Relaxed structures: Ta6CN2

Biaxial strain was applied to Ta6CN2 in the (10-10) plane. Positive strain is tensile. The atoms and the rest of the lattice relaxed, so that the only stress is the imposed one.

Ta6CN2 (P312), relaxed in BLYP (SIESTA):
{"group": "P312", "cell": {"a": 5.406, "c": 4.995}, "sites": [["C", "1b", 0, 0, 0.5], ["N", "1c", "1/3", "2/3", 0], ["N", "1f", "2/3", "1/3", 0.5], ["Ta", "6l", 0.3333, 0.0035, 0.7551]]}

Ta6CN2 (P312), -1.6% biaxial strain in the (10-10) plane, relaxed in r2SCAN (VASP):
{"group": "C2", "cell": {"a": 5.247, "b": 9.347, "c": 4.843, "beta": 90.0}, "sites": [["C", "2b", 0, 0.0006, 0.5], ["N", "2a", 0, 0.3333, 0], ["N", "2b", 0, 0.666, 0.5], ["Ta", "4c", 0.1646, 0.833, 0.2467], ["Ta", "4c", 0.1682, 0.5017, 0.2441], ["Ta", "4c", 0.1692, 0.1653, 0.2446]]}

Ta6CN2 (P312), -1.6% biaxial strain in the (10-10) plane, relaxed in PBE (VASP):
{"group": "C2", "cell": {"a": 5.263, "b": 9.376, "c": 4.867, "beta": 90.0}, "sites": [["C", "2b", 0, 0.0005, 0.5], ["N", "2a", 0, 0.3333, 0], ["N", "2b", 0, 0.6661, 0.5], ["Ta", "4c", 0.1647, 0.8331, 0.2472], ["Ta", "4c", 0.1679, 0.5015, 0.2447], ["Ta", "4c", 0.1687, 0.1654, 0.2453]]}

Ta6CN2 (P312), -1.6% biaxial strain in the (10-10) plane, relaxed in BLYP (SIESTA):
{"group": "C2", "cell": {"a": 5.32, "b": 9.484, "c": 4.915, "beta": 90.0}, "sites": [["C", "2b", 0, 0.0005, 0.5], ["N", "2a", 0, 0.3333, 0], ["N", "2b", 0, 0.6661, 0.5], ["Ta", "4c", 0.1641, 0.8333, 0.2462], ["Ta", "4c", 0.1688, 0.5018, 0.2438], ["Ta", "4c", 0.169, 0.1649, 0.2444]]}

Ta6CN2 (P312), -0.8% biaxial strain in the (10-10) plane, relaxed in r2SCAN (VASP):
{"group": "C2", "cell": {"a": 5.289, "b": 9.289, "c": 4.883, "beta": 90.0}, "sites": [["C", "2b", 0, 0.0002, 0.5], ["N", "2a", 0, 0.3333, 0], ["N", "2b", 0, 0.6664, 0.5], ["Ta", "4c", 0.1641, 0.833, 0.246], ["Ta", "4c", 0.168, 0.5017, 0.2448], ["Ta", "4c", 0.1689, 0.1653, 0.245]]}

Ta6CN2 (P312), -0.8% biaxial strain in the (10-10) plane, relaxed in PBE (VASP):
{"group": "C2", "cell": {"a": 5.305, "b": 9.318, "c": 4.906, "beta": 90.0}, "sites": [["C", "2b", 0, 0.0002, 0.5], ["N", "2a", 0, 0.3333, 0], ["N", "2b", 0, 0.6664, 0.5], ["Ta", "4c", 0.1644, 0.8331, 0.2465], ["Ta", "4c", 0.1678, 0.5015, 0.2453], ["Ta", "4c", 0.1685, 0.1654, 0.2456]]}

Ta6CN2 (P312), -0.8% biaxial strain in the (10-10) plane, relaxed in BLYP (SIESTA):
{"group": "C2", "cell": {"a": 5.363, "b": 9.423, "c": 4.955, "beta": 90.0}, "sites": [["C", "2b", 0, 0.0002, 0.5], ["N", "2a", 0, 0.3333, 0], ["N", "2b", 0, 0.6664, 0.5], ["Ta", "4c", 0.1636, 0.8333, 0.2455], ["Ta", "4c", 0.1687, 0.5018, 0.2443], ["Ta", "4c", 0.1687, 0.1649, 0.2446]]}

Ta6CN2 (P312), +0.8% biaxial strain in the (10-10) plane, relaxed in r2SCAN (VASP):
{"group": "C2", "cell": {"a": 5.375, "b": 9.182, "c": 4.962, "beta": 90.0}, "sites": [["C", "2b", 0, 0.0002, 0.5], ["N", "2a", 0, 0.6667, 0], ["N", "2b", 0, 0.3331, 0.5], ["Ta", "4c", 0.1631, 0.1669, 0.7551], ["Ta", "4c", 0.1675, 0.4984, 0.754], ["Ta", "4c", 0.1682, 0.8347, 0.7543]]}

Ta6CN2 (P312), +0.8% biaxial strain in the (10-10) plane, relaxed in PBE (VASP):
{"group": "C2", "cell": {"a": 5.391, "b": 9.211, "c": 4.985, "beta": 90.0}, "sites": [["C", "2b", 0, 0.9998, 0.5], ["N", "2a", 0, 0.3334, 0], ["N", "2b", 0, 0.6669, 0.5], ["Ta", "4c", 0.1636, 0.8332, 0.2455], ["Ta", "4c", 0.1675, 0.5013, 0.2466], ["Ta", "4c", 0.168, 0.1655, 0.2462]]}

Ta6CN2 (P312), +0.8% biaxial strain in the (10-10) plane, relaxed in BLYP (SIESTA):
{"group": "C2", "cell": {"a": 5.449, "b": 9.306, "c": 5.035, "beta": 90.0}, "sites": [["C", "2b", 0, 0.0002, 0.5], ["N", "2a", 0, 0.6666, 0], ["N", "2b", 0, 0.3331, 0.5], ["Ta", "4c", 0.1625, 0.1666, 0.7556], ["Ta", "4c", 0.1679, 0.8351, 0.7548], ["Ta", "4c", 0.1682, 0.4983, 0.7544]]}

Ta6CN2 (P312), +1.6% biaxial strain in the (10-10) plane, relaxed in r2SCAN (VASP):
{"group": "C2", "cell": {"a": 5.417, "b": 9.127, "c": 5.001, "beta": 90.0}, "sites": [["C", "2b", 0, 0.0004, 0.5], ["N", "2a", 0, 0.6666, 0], ["N", "2b", 0, 0.3329, 0.5], ["Ta", "4c", 0.1623, 0.1669, 0.7556], ["Ta", "4c", 0.1671, 0.4986, 0.7533], ["Ta", "4c", 0.1677, 0.8346, 0.7539]]}

Ta6CN2 (P312), +1.6% biaxial strain in the (10-10) plane, relaxed in PBE (VASP):
{"group": "C2", "cell": {"a": 5.434, "b": 9.156, "c": 5.025, "beta": 90.0}, "sites": [["C", "2b", 0, 0.0004, 0.5], ["N", "2a", 0, 0.6666, 0], ["N", "2b", 0, 0.3329, 0.5], ["Ta", "4c", 0.163, 0.1668, 0.755], ["Ta", "4c", 0.1673, 0.4988, 0.7527], ["Ta", "4c", 0.1676, 0.8344, 0.7533]]}

Ta6CN2 (P312), +1.6% biaxial strain in the (10-10) plane, relaxed in BLYP (SIESTA):
{"group": "C2", "cell": {"a": 5.493, "b": 9.249, "c": 5.074, "beta": 90.0}, "sites": [["C", "2b", 0, 0.0003, 0.5], ["N", "2a", 0, 0.6666, 0], ["N", "2b", 0, 0.333, 0.5], ["Ta", "4c", 0.1616, 0.1666, 0.7562], ["Ta", "4c", 0.1674, 0.8349, 0.7544], ["Ta", "4c", 0.1679, 0.4985, 0.7536]]}

Ta6CN2 (P312), +1.6% biaxial strain in the (10-10) plane, other dimensions held, relaxed in r2SCAN (VASP):
{"group": "C2", "cell": {"a": 5.417, "b": 9.236, "c": 5.001, "beta": 90.0}, "sites": [["C", "2b", 0, 0.0002, 0.5], ["N", "2a", 0, 0.6666, 0], ["N", "2b", 0, 0.3331, 0.5], ["Ta", "4c", 0.1628, 0.1669, 0.7549], ["Ta", "4c", 0.1675, 0.4985, 0.7537], ["Ta", "4c", 0.168, 0.8347, 0.7541]]}

Ta6CN2 (P312), +1.6% biaxial strain in the (10-10) plane, other dimensions held, relaxed in PBE (VASP):
{"group": "C2", "cell": {"a": 5.434, "b": 9.263, "c": 5.025, "beta": 90.0}, "sites": [["C", "2b", 0, 0.0002, 0.5], ["N", "2a", 0, 0.6666, 0], ["N", "2b", 0, 0.3331, 0.5], ["Ta", "4c", 0.1634, 0.1668, 0.7543], ["Ta", "4c", 0.1675, 0.4987, 0.7531], ["Ta", "4c", 0.1678, 0.8345, 0.7535]]}

Ta6CN2 (P312), +1.6% biaxial strain in the (10-10) plane, other dimensions held, relaxed in BLYP (SIESTA):
{"group": "C2", "cell": {"a": 5.493, "b": 9.364, "c": 5.074, "beta": 90.0}, "sites": [["C", "2b", 0, 0.0002, 0.5], ["N", "2a", 0, 0.6666, 0], ["N", "2b", 0, 0.3331, 0.5], ["Ta", "4c", 0.162, 0.1665, 0.7554], ["Ta", "4c", 0.1677, 0.8351, 0.7546], ["Ta", "4c", 0.1683, 0.4984, 0.7542]]}
